Relaxed structures: Y2Sc2InN5

The amount of C in Y2Sc2InN5 was varied, by putting it in place of one N atom (next to 1 In, 4 Sc and 1 Y) in cells of 50, 20 and 10 atoms. In each cell the atoms and the lattice relaxed.

Y2Sc2InN5 (I4/mmm), relaxed in PBEsol (VASP):
{"group": "I4/mmm", "cell": {"a": 3.325, "c": 23.188}, "sites": [["In", "2a", 0, 0, 0], ["N", "2b", 0, 0, 0.5], ["N", "4e", 0, 0, 0.0973], ["N", "4e", 0, 0, 0.3049], ["Sc", "4e", 0, 0, 0.4044], ["Y", "4e", 0, 0, 0.1964]]}

Y2Sc2InN5 (I4/mmm), relaxed in rSCAN (VASP):
{"group": "I4/mmm", "cell": {"a": 3.344, "c": 23.308}, "sites": [["In", "2a", 0, 0, 0], ["N", "2b", 0, 0, 0.5], ["N", "4e", 0, 0, 0.0967], ["N", "4e", 0, 0, 0.3051], ["Sc", "4e", 0, 0, 0.4047], ["Y", "4e", 0, 0, 0.1961]]}

C substituting for N (next to 1 In, 4 Sc and 1 Y) in Y2Sc2InN5 (I4/mmm), 4% C, spin-polarized, relaxed in PBEsol (VASP):
{"group": "I4", "cell": {"a": 7.448, "c": 23.193}, "sites": [["C", "2a", 0, 0, 0.8965], ["In", "2a", 0, 0, 0.8002], ["In", "8c", 0.1009, 0.2995, 0.2998], ["N", "2a", 0, 0, 0.1051], ["N", "2a", 0, 0, 0.2998], ["N", "2a", 0, 0, 0.4961], ["N", "2a", 0, 0, 0.7039], ["N", "8c", 0.099, 0.2981, 0.3972], ["N", "8c", 0.1001, 0.2996, 0.6056], ["N", "8c", 0.1002, 0.3012, 0.9965], ["N", "8c", 0.1007, 0.2992, 0.2026], ["N", "8c", 0.101, 0.3042, 0.7994], ["Sc", "2a", 0, 0, 0.2042], ["Sc", "2a", 0, 0, 0.395], ["Sc", "8c", 0.1009, 0.3006, 0.7042], ["Sc", "8c", 0.101, 0.3012, 0.8947], ["Y", "2a", 0, 0, 0.6037], ["Y", "2a", 0, 0, 0.9971], ["Y", "8c", 0.1002, 0.3004, 0.1034], ["Y", "8c", 0.1004, 0.3001, 0.4962]]}

C substituting for N (next to 1 In, 4 Sc and 1 Y) in Y2Sc2InN5 (I4/mmm), 10% C, spin-polarized, relaxed in PBEsol (VASP):
20
Lattice="-3.3411 3.3411 0 -3.343 -3.343 0 1.6715 1.6715 11.5843" pbc="T T T"
Sc -1.672 -1.672 2.185
N -3.342 -0.001 2.24
C 0 0 2.232
Sc -1.671 1.671 2.187
Y -3.342 -0.001 4.523
N -1.672 -1.672 4.577
Y 0 0 4.588
N -1.671 1.671 4.56
Y -1.672 -1.672 7.028
Y -1.671 1.671 7.032
N -3.342 -0.001 7.106
N 0 0 7.067
N -1.672 -1.672 9.347
N -1.671 1.671 9.335
Sc -3.342 -0.001 9.352
Sc 0 0 9.372
In -1.672 -1.672 11.574
N -3.342 -0.001 11.564
N 0 0 11.56
In -1.671 1.671 11.582

C substituting for N (next to 1 In, 4 Sc and 1 Y) in Y2Sc2InN5 (I4/mmm), 20% C, spin-polarized, relaxed in PBEsol (VASP):
10
Lattice="0 -3.3581 0 -3.3581 0 0 1.6791 -1.6791 -11.5894" pbc="T T T"
Sc 0 -3.358 -9.433
C -1.679 -1.679 -9.373
N 0 -3.358 -6.96
Y -1.679 -1.679 -7.016
Y 0 -3.358 -4.561
N -1.679 -1.679 -4.473
N 0 -3.358 -2.235
Sc -1.679 -1.679 -2.242
In 0 -3.358 -0.022
N -1.679 -1.679 -0.044

C substituting for N (next to 1 In, 4 Sc and 1 Y) in Y2Sc2InN5 (I4/mmm), 20% C, spin-polarized, relaxed in rSCAN (VASP):
10
Lattice="0 -3.3788 0 -3.3788 0 0 1.6894 -1.6894 -11.6626" pbc="T T T"
Sc 0 -3.379 -9.497
C -1.689 -1.689 -9.444
Y -1.689 -1.689 -7.063
N 0 -3.379 -7.005
Y 0 -3.379 -4.586
N -1.689 -1.689 -4.496
N 0 -3.379 -2.238
Sc -1.689 -1.689 -2.25
In 0 -3.379 -0.027
N -1.689 -1.689 -0.044
